Monoclinic MgCu2SiS2Se2 from first principles

The starting structure is a calculated one from the Open Quantum Materials Database.

Structure relaxed by r2SCAN in our DFT code. Also run on that structure: the hybrid HSE06 (VASP). Relaxed separately: PBEsol (our DFT code).

Computing times, on virtual CPUs of a shared AMD EPYC server
Method | k-points | One run
r2SCAN (our DFT code) | 5×5×5 | 1.7 min on 1 CPU
PBEsol (our DFT code) | 5×5×5 | 61 s on 1 CPU
r2SCAN+D3(BJ) (our DFT code) | 5×5×5 | 58 s on 1 CPU
HSE06 (VASP) | 3×3×3 | not given
sX-LDA (VASP) | 3×3×3 | not given
One run is the wall time to compute the 8-atom cell from scratch, at fixed geometry with those k-points, plus any analysis of its bands, orbitals and charges, which differs between methods.

The formation energy's elemental references include the S8 molecule.

data_MgCu2SiS2Se2
_symmetry_space_group_name_H-M 'C2'
_symmetry_Int_Tables_number 5
_cell_length_a 11.838
_cell_length_b 5.529
_cell_length_c 5.542
_cell_angle_alpha 90
_cell_angle_beta 117.12
_cell_angle_gamma 90
loop_
_atom_site_label
_atom_site_fract_x
_atom_site_fract_y
_atom_site_fract_z
Mg1 0 0.5119 0
Si1 0 0.9852 0.5
S1 0.376 0.2692 0.6013
Cu1 0.2501 0 0.2782
Se1 0.1302 0.2222 0.8577

Mg has 2 S at 2.47 and 2 Se at 2.58 Å; Cu has 2 S at 2.28 and 2 Se at 2.43 to 2.44 Å; Si has 2 S at 2.16 and 2 Se at 2.29 Å.

Band gap (eV): r2SCAN gives 1.68, HSE06 gives 2.50, PBEsol gives 1.21
Formation energy (eV/atom): r2SCAN gives −0.748, PBEsol gives −0.631
Volume per atom (Å³): r2SCAN gives 20.18, PBEsol gives 19.83
Mean static permittivity: r2SCAN gives 8.8
Bulk modulus (GPa): PBEsol gives 76
Harmonic-mean electron mass (m_e): r2SCAN gives 0.216, PBEsol gives 0.170

In r2SCAN the gap is direct; the valence edge is mainly Cu d and Se p.

At 0 K, r2SCAN finds no imaginary vibration at the zone centre.